Computed properties of LiAlBiNbO6 (Pm)

LiAlBiNbO6 was derived from LiBi2NbO6 (Pm; itself made from PbTiO3 by substitution) by replacing 50% of the Bi by Sc in an ordered pattern, then replacing Sc by Al.

PBEsol: plane-wave DFT (VASP), gave the structure
CHGNet 0.3.0: machine-learned potential, relaxed for itself

Computing times, on virtual CPUs of a shared server
Method | k-points | One run
PBEsol (VASP) | 7×8×4 | 4.2 min on 1 CPU
CHGNet 0.3.0 | n/a | under 1 s on 1 CPU
One run is the wall time to compute the 10-atom cell from scratch, at fixed geometry with those k-points, plus any analysis of its bands, orbitals and charges, which differs between methods.

Spin-orbit coupling is left out of the properties listed below, though the crystal holds Bi.

The crystal is monoclinic, Pm (No. 6), with a = 3.970 Å, b = 3.855 Å, c = 7.686 Å, β = 90.9°. Its sites are Li 1a (0.333, 0, 0.510); O 1b (0.480, 1/2, 0.997), 1a (0.489, 0, 0.761), 1b (0.999, 1/2, 0.773), 1b (0.489, 1/2, 0.509), 1a (0.462, 0, 0.256), 1b (0.998, 1/2, 0.241); Nb 1b (0.539, 1/2, 0.259); Al 1b (0.526, 1/2, 0.747); Bi 1a (0.067, 0, 0.948). Li has 4 O at 2.02 Å; Nb has 6 O at 1.83 to 2.15 Å; Al has 6 O at 1.83 to 2.11 Å.

At 0 K, CHGNet 0.3.0 finds it unstable, with imaginary vibration in a supercell of 40 atoms (down to 52i cm⁻¹).

Property | Method and value
Band gap (eV) | PBEsol gives 2.81
Formation energy (eV/atom) | PBEsol gives −2.395
Volume per atom (Å³) | PBEsol gives 11.76, CHGNet 0.3.0 gives 12.71
Bulk modulus (GPa) | CHGNet 0.3.0 gives 64

In PBEsol the gap is indirect; the valence edge is mainly O p; the conduction edge is mainly Nb d.